Crystal record: As4SSe5 (C2/m)

As4SSe5 was built from Bi4SSe5 (C2/m) by replacing Bi by As.

How was it computed?
We optimised the atoms and lattice with plane-wave r2SCAN in VASP, keeping the symmetry. For comparison we relaxed it with PBEsol (VASP) and the machine-learned potential PET-OMat-S.

Computing times, on virtual CPUs of a shared AMD EPYC server
Method | k-points | One run
r2SCAN (VASP) | 8×5×8 | not given
r2SCAN (GPAW) | 8×5×8 | 14 min on 8 CPUs
PBEsol (VASP) | 8×5×8 | not given
mTASK (VASP) | 8×5×8 | not given
HSE06 (VASP) | 8×6×8 | not given
PET-OMat-S | n/a | under 1 s on 1 CPU
One run is the wall time to compute the 10-atom cell from scratch, at fixed geometry with those k-points, plus any analysis of its bands, orbitals and charges, which differs between methods. HSE06 (VASP) takes its exact exchange from every second k-point along each axis.

A machine-learned potential finds that this structure, once disturbed, distorts and gains at least 40 meV per atom. The formation energy's elemental references include the S8 molecule. The density of states is a broadened average over interpolated bands, and can be 20% or more from the value at the Fermi level itself.

Where are the atoms?
The crystal is monoclinic (C2/m). Its primitive cell in JSON:
{"lattice_angstrom": [[0.0, 3.7791, 0.0], [-1.5207, 0.0, 7.3531], [8.7059, -1.8895, 0.1956]], "species": ["S", "Se", "Se", "Se", "Se", "Se", "As", "As", "As", "As"], "fractional": [[0.0, 0.5, 0.0], [0.0, 0.0, 0.0], [0.3143, 0.6813, 0.6287], [0.6857, 0.3187, 0.3713], [0.3429, 0.1809, 0.6859], [0.6571, 0.8191, 0.3141], [0.1736, 0.5667, 0.3471], [0.8264, 0.4333, 0.6529], [0.4812, 0.2429, 0.9623], [0.5188, 0.7571, 0.0377]]}

What does the calculation predict?
Property | r2SCAN | PBEsol | PET-OMat-S
Formation energy (eV/atom) | −0.040 | −0.073 | −0.059
Volume per atom (Å³) | 24.30 | 22.85 | 24.90
Bulk modulus (GPa) | n/a | n/a | 26
Density of states at E_F (states/eV per atom) | 0.12 | 0.16 | n/a

It has no band gap in r2SCAN, and the states at the Fermi level are mainly Se p and As p.

What is known of its stability?
At 0 K, PET-OMat-S finds it unstable, with imaginary vibration at the zone centre (down to 161i cm⁻¹).